Computed properties of Sc5NiSb3 (P63/mcm)

The starting structure is that of Zr5NiSb3 (P6_3/mcm), with Zr replaced by Sc.

How was it computed?
Quantum ESPRESSO relaxed the cell in PBE, with SPMS 1.0 norm-conserving PBE pseudopotentials, cutoffs of 70 Ry for the orbitals and 280 Ry for the density, and Gaussian smearing of 0.1 eV. That geometry also served for LAK (VASP). A copy was also relaxed with the machine-learned potential MACE-MPA-0.

Computing times, on virtual CPUs of a shared server
Method | k-points | One run
PBE (Quantum ESPRESSO) | 4×4×5 | 9.6 min on 8 CPUs
LAK (VASP) | 4×4×5 | not given
MACE-MPA-0 | n/a | under 1 s on 1 CPU
One run is the wall time to compute the 18-atom cell from scratch, at fixed geometry with those k-points, plus any analysis of its bands, orbitals and charges, which differs between methods.

The density of states is a broadened average over interpolated bands, and can be 20% or more from the value at the Fermi level itself. The properties listed below are for a state with no moment on Ni.

What does the calculation predict?
Method | Formation energy (eV/atom) | Volume per atom (Å³) | Bulk modulus (GPa) | Density of states within 0.4 eV of E_F (states/eV per atom)
PBE | −0.794 | 21.20 | n/a | 0.93
MACE-MPA-0 | −0.791 | 21.26 | 69 | n/a
LAK | n/a | n/a | n/a | 0.84

It has no band gap in PBE, and the states at the Fermi level are mainly Sc d.

What is known of its stability?
At 0 K, MACE-MPA-0 finds it unstable, with imaginary vibration at the zone centre (down to 38i cm⁻¹).

Where are the atoms?
The crystal is hexagonal (P63/mcm). Its primitive cell in fractional coordinates:
a, b, c = 8.583, 8.583, 5.983 Å; α, β, γ = 90°, 90°, 120°
Sc 0.7495 0.7495 0.75
Sc 0.2505 0 0.75
Sc 0 0.2505 0.75
Sc 0.2505 0.2505 0.25
Sc 0.7495 0 0.25
Sc 0 0.7495 0.25
Sc 0.6667 0.3333 0
Sc 0.3333 0.6667 0
Sc 0.3333 0.6667 0.5
Sc 0.6667 0.3333 0.5
Ni 0 0 0
Ni 0 0 0.5
Sb 0.3903 0.3903 0.75
Sb 0.6097 0 0.75
Sb 0 0.6097 0.75
Sb 0.6097 0.6097 0.25
Sb 0.3903 0 0.25
Sb 0 0.3903 0.25